Relaxed structures: PtB

In PtB, every Pt atom was replaced by Co, Ni or Rh. Each began in the structure of PtB, and the atoms and the lattice relaxed within its symmetry.

PtB (P63/mmc), relaxed in LDA (VASP):
{"group": "P6_3/mmc", "cell": {"a": 3.686, "c": 3.641}, "sites": [["B", "2a", 0, 0, 0], ["Pt", "2c", "1/3", "2/3", 0.25]]}

PtB (P63/mmc), relaxed in vdW-DF3-opt1 (Quantum ESPRESSO):
{"group": "P6_3/mmc", "cell": {"a": 3.749, "c": 3.598}, "sites": [["B", "2a", 0, 0, 0], ["Pt", "2c", "1/3", "2/3", 0.25]]}

PtB (P63/mmc), relaxed in revTPSS (VASP):
{"group": "P6_3/mmc", "cell": {"a": 3.716, "c": 3.623}, "sites": [["B", "2a", 0, 0, 0], ["Pt", "2c", "1/3", "2/3", 0.25]]}

PtB (P63/mmc), relaxed in HISS (our DFT code):
{"group": "P6_3/mmc", "cell": {"a": 3.755, "c": 3.53}, "sites": [["B", "2a", 0, 0, 0], ["Pt", "2c", "1/3", "2/3", 0.25]]}

CoB (P63/mmc), relaxed in revTPSS (VASP):
{"group": "P6_3/mmc", "cell": {"a": 3.132, "c": 3.747}, "sites": [["B", "2a", 0, 0, 0], ["Co", "2c", "1/3", "2/3", 0.25]]}

CoB (P63/mmc), relaxed in HSE06 (our DFT code):
{"group": "P6_3/mmc", "cell": {"a": 3.09, "c": 3.792}, "sites": [["B", "2a", 0, 0, 0], ["Co", "2c", "1/3", "2/3", 0.25]]}

CoB (P63/mmc), relaxed in HISS (our DFT code):
{"group": "P6_3/mmc", "cell": {"a": 3.058, "c": 3.796}, "sites": [["B", "2a", 0, 0, 0], ["Co", "2c", "1/3", "2/3", 0.25]]}

NiB (P63/mmc), relaxed in revTPSS (VASP):
{"group": "P6_3/mmc", "cell": {"a": 3.349, "c": 3.421}, "sites": [["B", "2a", 0, 0, 0], ["Ni", "2c", "1/3", "2/3", 0.25]]}

NiB (P63/mmc), relaxed in HSE06 (our DFT code):
{"group": "P6_3/mmc", "cell": {"a": 3.388, "c": 3.36}, "sites": [["B", "2a", 0, 0, 0], ["Ni", "2c", "1/3", "2/3", 0.25]]}

NiB (P63/mmc), relaxed in HISS (our DFT code):
{"group": "P6_3/mmc", "cell": {"a": 3.38, "c": 3.33}, "sites": [["B", "2a", 0, 0, 0], ["Ni", "2c", "1/3", "2/3", 0.25]]}

NiB (P63/mmc), relaxed in LDA (SIESTA):
{"group": "P6_3/mmc", "cell": {"a": 3.293, "c": 3.458}, "sites": [["B", "2a", 0, 0, 0], ["Ni", "2c", "1/3", "2/3", 0.25]]}

RhB (P63/mmc), relaxed in vdW-DF3-opt1 (Quantum ESPRESSO):
{"group": "P6_3/mmc", "cell": {"a": 3.358, "c": 4.135}, "sites": [["B", "2a", 0, 0, 0], ["Rh", "2c", "1/3", "2/3", 0.25]]}

RhB (P63/mmc), relaxed in revTPSS (VASP):
{"group": "P6_3/mmc", "cell": {"a": 3.364, "c": 4.081}, "sites": [["B", "2a", 0, 0, 0], ["Rh", "2c", "1/3", "2/3", 0.25]]}

RhB (P63/mmc), relaxed in HSE06 (our DFT code):
{"group": "P6_3/mmc", "cell": {"a": 3.315, "c": 4.181}, "sites": [["B", "2a", 0, 0, 0], ["Rh", "2c", "1/3", "2/3", 0.25]]}

RhB (P63/mmc), relaxed in HISS (our DFT code):
{"group": "P6_3/mmc", "cell": {"a": 3.297, "c": 4.182}, "sites": [["B", "2a", 0, 0, 0], ["Rh", "2c", "1/3", "2/3", 0.25]]}

CoB (P63/mmc), held on the lattice of PtB, spin-polarized, relaxed in r2SCAN (our DFT code):
{"group": "P6_3/mmc", "cell": {"a": 3.713, "c": 3.685}, "sites": [["B", "2a", 0, 0, 0], ["Co", "2c", "1/3", "2/3", 0.25]]}

CoB (P63/mmc), held on the lattice of PtB, spin-polarized, relaxed in PBEsol (our DFT code):
{"group": "P6_3/mmc", "cell": {"a": 3.689, "c": 3.682}, "sites": [["B", "2a", 0, 0, 0], ["Co", "2c", "1/3", "2/3", 0.25]]}

CoB (P63/mmc), held on the lattice of PtB, spin-polarized, relaxed in revTPSS (VASP):
{"group": "P6_3/mmc", "cell": {"a": 3.716, "c": 3.622}, "sites": [["B", "2a", 0, 0, 0], ["Co", "2c", "1/3", "2/3", 0.25]]}

CoB (P63/mmc), held on the lattice of PtB, spin-polarized, relaxed in HSE06 (our DFT code):
{"group": "P6_3/mmc", "cell": {"a": 3.745, "c": 3.581}, "sites": [["B", "2a", 0, 0, 0], ["Co", "2c", "1/3", "2/3", 0.25]]}

CoB (P63/mmc), held on the lattice of PtB, spin-polarized, relaxed in HISS (our DFT code):
{"group": "P6_3/mmc", "cell": {"a": 3.745, "c": 3.548}, "sites": [["B", "2a", 0, 0, 0], ["Co", "2c", "1/3", "2/3", 0.25]]}

CoB (P63/mmc), held on the lattice of PtB, spin-polarized, relaxed in LDA (SIESTA):
{"group": "P6_3/mmc", "cell": {"a": 3.686, "c": 3.639}, "sites": [["B", "2a", 0, 0, 0], ["Co", "2c", "1/3", "2/3", 0.25]]}
